Computed properties of Pb3SrTa2Se9 (P-3m1)

Pb3SrTa2Se9 was built from Ba3SrTa2O9 (P-3m1) by replacing Ba by Pb, then replacing O by Se.

HSE06: hybrid DFT (VASP), gave the structure
r2SCAN: meta-GGA DFT (VASP), relaxed for itself

Computing times, on virtual CPUs of a shared AMD EPYC server
Method | k-points | One run
HSE06 (VASP) | 3×3×2 | 30 min on 16 CPUs
r2SCAN (VASP) | 4×4×3 | 4.9 min on 8 CPUs
MS0 (VASP) | 4×4×3 | 23 min on 2 CPUs
M06-2X (VASP) | 2×2×2 | 6.8 min on 16 CPUs
G0W0@r2SCAN (VASP) | 2×2×2 | 84 min on 16 CPUs
evGW@r2SCAN (VASP) | 2×2×1 | 1.9 h on 16 CPUs
One run is the wall time to compute the 15-atom cell from scratch, at fixed geometry with those k-points, plus any analysis of its bands, orbitals and charges, which differs between methods. Semilocal runs correct the energies, forces and stresses of HSE06 (VASP) for a coarse k-mesh, and a single run's time leaves them out.

A machine-learned potential finds that this structure, once disturbed, distorts and gains at least 167 meV per atom. Spin-orbit coupling is left out of the properties listed below, though the crystal holds Pb. The HSE06 k-mesh is coarse, which can put its gap about 0.05 eV off.

Method | Band gap (eV) | Formation energy (eV/atom) | Volume per atom (Å³) | Harmonic-mean electron mass (m_e)
HSE06 | 0.79 | −0.671 | 31.49 | n/a
r2SCAN | 0.48 | −0.720 | 31.78 | 0.296

In HSE06 the gap is nearly direct; the valence edge is mainly Se p; the conduction edge is mainly Ta d and Pb p. evGW@r2SCAN tends to overestimate gaps. The self-consistent evGW@r2SCAN in the program VASP gives a band gap of 0.82 eV. M06-2X typically makes a semiconductor's gap 2.3 eV too wide. The hybrid M06-2X in the program VASP disagrees on the band gap, giving 3.25 eV. PBEsol in the program VASP disagrees on the band gap, giving 0.03 eV.

At 0 K, the machine-learned potential MACE-MPA-0 finds it unstable, with imaginary vibration at the zone centre (down to 81i cm⁻¹).

The crystal is trigonal (P-3m1). Its primitive cell in POSCAR format:
Pb3SrTa2Se9
1.0
7.1832 0 0
-3.5916 6.2208 0
0 0 10.5698
Se Sr Pb Ta
9 1 3 2
Direct
0.5 0 0
0 0.5 0
0.5 0.5 0
0.1613 0.8387 0.7182
0.8387 0.1613 0.2818
0.1613 0.3227 0.7182
0.8387 0.6773 0.2818
0.6773 0.8387 0.7182
0.3227 0.1613 0.2818
0 0 0.5
0 0 0
0.3333 0.6667 0.1918
0.6667 0.3333 0.8082
0.3333 0.6667 0.8167
0.6667 0.3333 0.1833